Sn2PbGe2STe4 (P1)

This crystal was built from Sn2Ge3STe4 (Cm; itself made from GeTe by substitution) by replacing 33.3% of the Ge by Pb in an ordered pattern.

Method
The geometry is from r2SCAN (VASP, 500 eV cutoff). Single-point runs followed with the hybrid HSE06 (VASP). Values from PBEsol (VASP) follow a separate relaxation.

Computing times, on virtual CPUs of a shared Intel Xeon server
Method | k-points | One run
r2SCAN (VASP) | 5×5×8 | 6 min on 16 CPUs
PBEsol (VASP) | 5×5×8 | 3.6 min on 8 CPUs
mBJ (VASP) | 5×5×8 | 51 min on 2 CPUs
PBEsol0 (VASP) | 2×2×4 | 9.9 min on 16 CPUs
HSE06 (VASP) | 3×3×4 | 33 min on 16 CPUs
One run is the wall time to compute the 10-atom cell from scratch, at fixed geometry with those k-points, plus any analysis of its bands, orbitals and charges, which differs between methods. Semilocal runs correct the energies, forces and stresses of PBEsol0 (VASP) for a coarse k-mesh, and a single run's time leaves them out.

Spin-orbit coupling is left out of the properties listed below, though the crystal holds Pb and Te. The formation energy's elemental references include the S8 molecule. Optical values are for the mean permittivity over polarisations, from direct transitions, broadened by 0.1 eV or more, and lack excitons, local fields and phonons. They have a k-mesh of their own (8×8×12), which can leave them a few per cent off. For HSE06 they come from the transitions of r2SCAN, all moved by the difference between the direct gaps, which can jump by a few tenths of an eV where that gap changes its k-point or its bands. The onset of absorption is not the band gap. In tests on known crystals, it was typically 23% too low in PBEsol and 8% too low in r2SCAN, but 9% too high with the hybrid HSE06.

Structure
The crystal is triclinic (P1). Its primitive cell in POSCAR format:
Sn2PbGe2STe4
1.0
3.9801 -10.7774 0.1069
3.7241 10.6868 -0.0717
-2.5481 -0.0001 3.7369
S Pb Ge Sn Te
1 1 2 2 4
Direct
0.997 0.9782 0.6518
0.8096 0.9869 0.0016
0.356 0.3556 0.9482
0.0561 0.874 0.0048
0.5846 0.1933 0.9837
0.1885 0.5925 0.9976
0.2927 0.4878 0.5548
0.501 0.3124 0.547
0.1113 0.7255 0.5741
0.7083 0.0987 0.5513

Properties
Property | Method and value
Band gap (eV) | r2SCAN gives 0.69, HSE06 gives 0.88, PBEsol gives 0.16
Formation energy (eV/atom) | r2SCAN gives −0.232, PBEsol gives −0.231
Volume per atom (Å³) | r2SCAN gives 30.99, PBEsol gives 28.89
Onset of strong absorption (10 per μm), in eV | r2SCAN gives 1.17, HSE06 gives 1.35, PBEsol gives 0.80
Reflectance at 589 nm (%) | r2SCAN gives 59.3, HSE06 gives 58.6, PBEsol gives 68.6

In r2SCAN the gap is indirect. The hybrid PBEsol0 in the program VASP disagrees on the band gap, giving 1.39 eV.

Stability
At 0 K, the machine-learned potential PET-MAD-S 1.6 finds no imaginary vibration in a supercell of 20 atoms.